Relaxed structures: Cd2SSe

The amount of Cl in Cd2SSe was varied, by putting it in place of one S atom in cells of 28 and 16 atoms. In each cell the atoms and the lattice relaxed.

Cl substituting for S in Cd2SSe (R-3m), 14.3% Cl, relaxed in PBE (VASP):
{"group": "R-3", "cell": {"a": 10.57, "c": 19.527}, "sites": [["Cd", "6c", 0, 0, 0.2527], ["Cd", "18f", 0.046, 0.8091, 0.414], ["Cd", "18f", 0.0545, 0.7989, 0.917], ["Cl", "3a", 0, 0, 0], ["S", "18f", 0.0474, 0.8072, 0.6668], ["Se", "3b", 0, 0, 0.5], ["Se", "18f", 0.0514, 0.8167, 0.1628]]}

Cl substituting for S in Cd2SSe (R-3m), 25% Cl, relaxed in PBE (VASP):
{"group": "R-3m", "cell": {"a": 8.025, "c": 19.581}, "sites": [["Cd", "6c", 0, 0, 0.2529], ["Cd", "18h", 0.0122, 0.5061, 0.2503], ["Cl", "3a", 0, 0, 0], ["S", "9e", 0, 0.5, 0], ["Se", "3b", 0, 0, 0.5], ["Se", "9d", 0, 0.5, 0.5]]}
